Crystal record: Cs2AlCl5 (I4mm)

Cs2AlCl5 was built from Cs2InCl5 (I4mm) by replacing In by Al.

We optimised the atoms and lattice with plane-wave r2SCAN in our DFT code, keeping the symmetry. We then ran the hybrid HSE06 (our DFT code) on the result. For comparison we relaxed it with PBEsol (our DFT code).

Computing times, on virtual CPUs of a shared AMD EPYC server
Method | k-points | One run
r2SCAN (our DFT code) | 5×5×5 | 47 s on 1 CPU
PBEsol (our DFT code) | 5×5×5 | 26 s on 1 CPU
r2SCAN+D4 (our DFT code) | 5×5×5 | 21 s on 1 CPU
DD-r2SCANH (VASP) | 3×3×3 | not given
HSE06 (our DFT code) | 2×2×2 | 27 s on 1 CPU
One run is the wall time to compute the 8-atom cell from scratch, at fixed geometry with those k-points, plus any analysis of its bands, orbitals and charges, which differs between methods. One run of DD-r2SCANH (VASP) leaves out the run for its permittivity. Semilocal runs correct the energies, forces and stresses of HSE06 (our DFT code) for a coarse k-mesh, and a single run's time leaves them out.

The HSE06 k-mesh is coarse, which can put its gap about 0.05 eV off.

data_Cs2AlCl5
_symmetry_space_group_name_H-M 'I4mm'
_symmetry_Int_Tables_number 107
_cell_length_a 7.538
_cell_length_b 7.538
_cell_length_c 9.703
_cell_angle_alpha 90
_cell_angle_beta 90
_cell_angle_gamma 90
loop_
_atom_site_label
_atom_site_fract_x
_atom_site_fract_y
_atom_site_fract_z
Cl1 0 0 0.0165
Cl2 0.29 0.29 0.2421
Al1 0 0 0.7921
Cs1 0 0.5 0.4979

Al has 5 Cl at 2.18 to 2.29 Å.

Property | r2SCAN | HSE06 | PBEsol
Band gap (eV) | 4.94 | 5.64 | 4.35
Formation energy (eV/atom) | −2.110 | n/a | −1.896
Volume per atom (Å³) | 34.46 | n/a | 33.16
Mean static permittivity | 4.9 | n/a | 5.6
Bulk modulus (GPa) | n/a | n/a | 11
Harmonic-mean electron mass (m_e) | 0.591 | 0.558 | 0.566

In r2SCAN the gap is direct; the valence edge is mainly Cl p. HLE16 in the program VASP disagrees on the harmonic-mean electron mass, giving 0.958 m_e. The hybrid DD-r2SCANH in the program VASP disagrees on the band gap, giving 7.87 eV. RPA@r2SCAN in the program VASP has no result, as it didn't converge within the allowed steps.

At 0 K, r2SCAN finds no imaginary vibration at the zone centre.